Orthorhombic NbIrCo2 from first principles

This crystal was derived from MoIrCo2 (Ama2) by replacing Mo by Nb.

Method
VASP relaxed the cell in r2SCAN, with PBE PAW potentials (Co, Nb_sv, Ir), a 450 eV cutoff, Gaussian smearing of 0.1 eV. A copy was also relaxed with PBEsol (VASP) and the machine-learned potential SevenNet-0.

Computing times, on virtual CPUs of a shared Intel Xeon server
Method | k-points | One run
r2SCAN (VASP) | 9×8×8 | not given
PBEsol (VASP) | 9×8×8 | not given
SevenNet-0 | n/a | under 1 s on 1 CPU
PBEsol+DMFT (w2dynamics) | 8×8×8 | 11 min on 16 CPUs
One run is the wall time to compute the 8-atom cell from scratch, at fixed geometry with those k-points, plus any analysis of its bands, orbitals and charges, which differs between methods. DMFT's k-points and times are for primitive cells, which can have fewer atoms, and one run covers its bands and all the iterations of its loop.

r2SCAN tends to overstate a metal's moments. The spins were started parallel, and another order may lie lower.

Structure
The crystal is orthorhombic (Ama2). Its primitive cell in JSON:
{"lattice_angstrom": [[4.3116, 0.0, 0.0], [0.0, 4.6393, 2.6442], [0.0, -4.6393, 2.6442]], "species": ["Co", "Co", "Co", "Co", "Nb", "Nb", "Ir", "Ir"], "fractional": [[0.75, 0.6747, 0.3569], [0.25, 0.3569, 0.6747], [0.75, 0.6781, 0.8319], [0.25, 0.8319, 0.6781], [0.75, 0.1724, 0.8353], [0.25, 0.8353, 0.1724], [0.75, 0.1862, 0.3552], [0.25, 0.3552, 0.1862]]}

Properties
Property | Method and value
Formation energy (eV/atom) | r2SCAN gives −0.273, PBEsol gives −0.343, SevenNet-0 gives −0.291
Spin moment per atom (μB) | r2SCAN gives 0.46, PBEsol gives 0.03
Volume per atom (Å³) | r2SCAN gives 13.22, PBEsol gives 12.73, SevenNet-0 gives 13.23
Bulk modulus (GPa) | SevenNet-0 gives 217

It has no band gap in r2SCAN, and the states at the Fermi level are mainly Co d. Dynamical mean-field theory (PBEsol+DMFT in w2dynamics; U = 7.3 eV and J = 0.88 eV on Co d; U = 3 eV and J = 0.48 eV on Nb d) describes the paramagnet at 600 K. Such results depend on U and J. The paramagnet is a Fermi liquid. It has a mass enhancement of 1.5 and no large unscreened d moment.

Stability
At 0 K, SevenNet-0 finds no imaginary vibration in a supercell of 64 atoms.